NaLi2FeO3 (P42/mnm)

The starting structure is that of Li3MnO3 (P42/mnm), with Mn replaced by Fe, and the Li on one of its sites replaced by Na.

Method
VASP relaxed the atoms and the lattice in PBE+U, with PBE PAW potentials (Li_sv, O, Na_pv, Fe_pv), a 520 eV cutoff, Gaussian smearing of 0.05 eV, U = 5.3 eV on Fe d and 3×3×6 k-points along the computed cell's own vectors. r2SCAN was run once at that geometry, with no U, from the same starting spins. The spins are collinear and spin–orbit coupling is left out, so no moment has an orbital part. An atom's moment is the part within a sphere round it, so the atoms' moments needn't add up to the cell's. In a test, such moments on V to Ni lay typically 0.2 to 0.4 μB from measured ordered moments. In a test, a search of spin orders like the one below ended with antiparallel spins for three in four known antiferromagnets, and with parallel ones for seven in eight ferromagnets.

Computing times, on virtual CPUs of a shared server
Method | k-points | Work | Runs | Total CPU time
PBE+U (VASP) | 3×3×6 | 1 cell of 28 atoms, relaxed | 8 | 7.9 h
r2SCAN (VASP) | 3×3×6 | 1 cell of 28 atoms, fixed geometry | 1 | 55 min
A total includes any relaxation, mostly from another method's geometry, and further runs for band edges, spin states, other properties or references, whose cells and meshes can differ.

A machine-learned potential finds that the relaxed structure, once disturbed, distorts and gains about 9 meV per atom or more. The PBE+U formation energy is against the pure elements, each relaxed by the same method but with no U on Fe. It includes the fitted corrections of Wang et al. (2021) that the Materials Project uses: −0.687 eV for each O and −2.256 eV for each Fe. In a test on known compounds, such values lay typically 0.05 eV per atom from measured enthalpies, and over 0.18 in one case of ten. It doesn't show whether the crystal is stable against other compounds.

Structure
The crystal is tetragonal (P42/mnm). Its 28-atom cell in fractional coordinates:
a, b, c = 9.167, 9.167, 3.881 Å; α, β, γ = 90°, 90°, 90°
Li 0.6217 0.891 0
Li 0.391 0.8783 0.5
Li 0.891 0.6217 0
Li 0.1217 0.609 0.5
Li 0.8783 0.391 0.5
Li 0.109 0.3783 0
Li 0.609 0.1217 0.5
Li 0.3783 0.109 0
O 0.907 0.907 0
O 0.407 0.593 0.5
O 0.593 0.407 0.5
O 0.093 0.093 0
O 0.3152 0.905 0
O 0.595 0.8152 0.5
O 0.095 0.6848 0
O 0.8152 0.595 0.5
O 0.1848 0.405 0.5
O 0.905 0.3152 0
O 0.405 0.1848 0.5
O 0.6848 0.095 0
Na 0.8382 0.8382 0.5
Na 0.3382 0.6618 0
Na 0.6618 0.3382 0
Na 0.1618 0.1618 0.5
Fe 0.388 0.388 0.5
Fe 0.888 0.112 0
Fe 0.112 0.888 0
Fe 0.612 0.612 0.5

Spin moments in μB, in the same order of atoms:
PBE+U: 0.00 0.00 0.00 0.00 0.00 0.00 0.00 0.00 0.00 0.00 0.00 0.00 −0.02 −0.01 −0.01 −0.02 0.02 0.01 0.01 0.02 0.00 0.00 0.00 0.00 3.01 3.01 −3.01 −3.01
r2SCAN: 0.00 0.00 0.00 0.00 0.00 0.00 0.00 0.00 0.00 0.00 0.00 0.00 −0.08 −0.08 −0.08 −0.08 0.08 0.08 0.08 0.08 0.00 0.00 0.00 0.00 2.76 2.76 −2.76 −2.76

Results
Net spin moment of the 28-atom cell: PBE+U gives 0.00 μB, r2SCAN gives 0.00 μB
Formation energy: PBE+U gives −1.789 eV/atom
Volume: PBE+U gives 11.65 Å³ per atom

In PBE+U the state given has antiparallel spins that cancel, and a gap at the computed k-points. Its spins started with sizes of 5 μB on Fe. The crystal was first relaxed from a start with parallel spins, and two other patterns of signs were then tried at that geometry. The lower lay 14 meV per atom of Fe below the first state, so it was relaxed in its turn and is the one given. The first had parallel spins, with a net moment of 12.00 μB for this cell. An order that wasn't tried may lie lower. The relaxation kept the symmetry of the atoms and their starting spins. Any distortions of under 0.02 Å were then averaged out.